Relaxed structures: NaLiCo2O4

A uniaxial stress strained NaLiCo2O4 along [001]. Positive strain is tensile. Indices refer to the conventional cell of the ordered crystal (Pmm2). The atoms and the rest of the lattice relaxed, so that the only stress is the imposed one.

NaLiCo2O4 (Pmm2), -0.8% uniaxial strain along [001], relaxed in PBEsol (VASP):
{"group": "Pmm2", "cell": {"a": 2.846, "b": 3.888, "c": 6.786}, "sites": [["Co", "1a", 0, 0, 0.1059], ["Co", "1d", 0.5, 0.5, 0.8654], ["Li", "1a", 0, 0, 0.7011], ["Na", "1d", 0.5, 0.5, 0.4118], ["O", "1b", 0, 0.5, 0.0515], ["O", "1b", 0, 0.5, 0.6784], ["O", "1c", 0.5, 0, 0.2785], ["O", "1c", 0.5, 0, 0.9073]]}

NaLiCo2O4 (Pmm2), -1.6% uniaxial strain along [001], relaxed in PBEsol (VASP):
{"group": "Pmm2", "cell": {"a": 2.847, "b": 3.9, "c": 6.731}, "sites": [["Co", "1a", 0, 0, 0.1069], ["Co", "1d", 0.5, 0.5, 0.8656], ["Li", "1a", 0, 0, 0.6983], ["Na", "1d", 0.5, 0.5, 0.4105], ["O", "1b", 0, 0.5, 0.0531], ["O", "1b", 0, 0.5, 0.6778], ["O", "1c", 0.5, 0, 0.2808], ["O", "1c", 0.5, 0, 0.907]]}

NaLiCo2O4 (Pmm2), -2.4% uniaxial strain along [001], relaxed in PBEsol (VASP):
{"group": "Pmm2", "cell": {"a": 2.847, "b": 3.911, "c": 6.676}, "sites": [["Co", "1a", 0, 0, 0.108], ["Co", "1d", 0.5, 0.5, 0.8659], ["Li", "1a", 0, 0, 0.6952], ["Na", "1d", 0.5, 0.5, 0.409], ["O", "1b", 0, 0.5, 0.0548], ["O", "1b", 0, 0.5, 0.6772], ["O", "1c", 0.5, 0, 0.2832], ["O", "1c", 0.5, 0, 0.9068]]}

NaLiCo2O4 (Pmm2), -2.4% uniaxial strain along [001], other dimensions held, relaxed in PBEsol (VASP):
{"group": "Pmm2", "cell": {"a": 2.845, "b": 3.878, "c": 6.676}, "sites": [["Co", "1a", 0, 0, 0.1081], ["Co", "1d", 0.5, 0.5, 0.8654], ["Li", "1a", 0, 0, 0.6947], ["Na", "1d", 0.5, 0.5, 0.4107], ["O", "1b", 0, 0.5, 0.0545], ["O", "1b", 0, 0.5, 0.6766], ["O", "1c", 0.5, 0, 0.2832], ["O", "1c", 0.5, 0, 0.9067]]}
